W2Rh2CoAl5 (P-1)

W2Rh2CoAl5 was built from Ru2Rh2CoAl5 (C2/m; itself made from RuAl by substitution) by replacing Ru by W, then rearranging the Co and Rh atoms into a pattern of space group P-1.

Structure relaxed by r2SCAN in our DFT code. Also run on that structure: the hybrid HSE06 (our DFT code). Relaxed separately: the machine-learned potential PET-OMat-S.

Computing times, on virtual CPUs of a shared AMD EPYC server
Method | k-points | One run
r2SCAN (our DFT code) | 6×5×5 | 2.3 min on 2 CPUs
r2SCAN (VASP) | 6×5×5 | not given
r2SCAN+rVV10 (our DFT code) | 6×5×5 | 85 s on 2 CPUs
HSE06 (our DFT code) | 6×5×5 | 90 s on 12 CPUs
PET-OMat-S | n/a | under 1 s on 1 CPU
One run is the wall time to compute the 20-atom cell from scratch, at fixed geometry with those k-points, plus any analysis of its bands, orbitals and charges, which differs between methods.

The properties listed below are for a state with no moment on Co. HSE06 tends to make a metal's bands too wide and its moments too large, so a GGA is often nearer to measurement. The density of states is a broadened average over interpolated bands, and can be 20% or more from the value at the Fermi level itself. The k-mesh alone can make changes of about 3% in the density of states, so its trend here is hardly resolved.

data_W2Rh2CoAl5
_symmetry_space_group_name_H-M 'P-1'
_symmetry_Int_Tables_number 2
_cell_length_a 6.74
_cell_length_b 6.742
_cell_length_c 6.84
_cell_angle_alpha 88.86
_cell_angle_beta 66.05
_cell_angle_gamma 77.48
loop_
_atom_site_label
_atom_site_fract_x
_atom_site_fract_y
_atom_site_fract_z
Al1 0.272 0.0687 0.6116
Al2 0.2405 0.4213 0.3829
Al3 0.2722 0.8553 0.1629
Al4 0.761 0.3442 0.1685
Al5 0.2556 0.2436 0.001
Rh1 0 0 0
Rh2 0.5 0.5 0
W1 0.5337 0.3217 0.5806
W2 0.0343 0.8225 0.5758
Co1 0.4962 0.0959 0.2023
Rh3 0.0065 0.4038 0.7968

Method | Formation energy (eV/atom) | Volume per atom (Å³) | Bulk modulus (GPa) | Density of states within 0.4 eV of E_F (states/eV per atom)
r2SCAN | −0.472 | 13.82 | n/a | 0.41
HSE06 | n/a | n/a | n/a | 0.30
PET-OMat-S | −0.450 | 14.12 | 170 | n/a

It has no band gap in r2SCAN. It has none in HSE06 either.

At 0 K, PET-OMat-S finds no imaginary vibration at the zone centre.